Relaxed structures: SnGeSeTe

In SnGeSeTe, every Ge atom was replaced by Zn, Cd, Hg or Pb. Each began in the structure of SnGeSeTe, and the atoms and the lattice relaxed within its symmetry.

SnGeSeTe (Pm), relaxed in rVV10:
{"group": "Pm", "cell": {"a": 4.755, "b": 4.23, "c": 11.769, "beta": 91.19}, "sites": [["Ge", "1a", 0.6491, 0, 0.6162], ["Ge", "1b", 0.1106, 0.5, 0.8593], ["Se", "1a", 0.9801, 0, 0.3652], ["Se", "1b", 0.9953, 0.5, 0.6422], ["Sn", "1a", 0.9152, 0, 0.1261], ["Sn", "1b", 0.3726, 0.5, 0.3979], ["Te", "1a", 0.5063, 0, 0.8484], ["Te", "1b", 0.4707, 0.5, 0.1447]]}

SnPbSeTe (Pm), relaxed in rVV10:
{"group": "Pm", "cell": {"a": 4.573, "b": 4.492, "c": 12.692, "beta": 90.76}, "sites": [["Pb", "1a", 0.7145, 0, 0.6198], ["Pb", "1b", 0.2477, 0.5, 0.8681], ["Se", "1a", 0.7912, 0, 0.3724], ["Se", "1b", 0.2585, 0.5, 0.6185], ["Sn", "1a", 0.7459, 0, 0.1366], ["Sn", "1b", 0.2081, 0.5, 0.3821], ["Te", "1a", 0.7601, 0, 0.8752], ["Te", "1b", 0.274, 0.5, 0.1272]]}

SnCdSeTe (Pm), held on the lattice of SnGeSeTe, relaxed in rVV10:
{"group": "Pm", "cell": {"a": 4.735, "b": 4.24, "c": 11.836, "beta": 91.17}, "sites": [["Cd", "1a", 0.856, 0, 0.6233], ["Cd", "1b", 0.2592, 0.5, 0.8645], ["Se", "1a", 0.7596, 0, 0.3877], ["Se", "1b", 0.2384, 0.5, 0.6292], ["Sn", "1a", 0.7294, 0, 0.129], ["Sn", "1b", 0.1901, 0.5, 0.3887], ["Te", "1a", 0.7251, 0, 0.8614], ["Te", "1b", 0.242, 0.5, 0.1162]]}
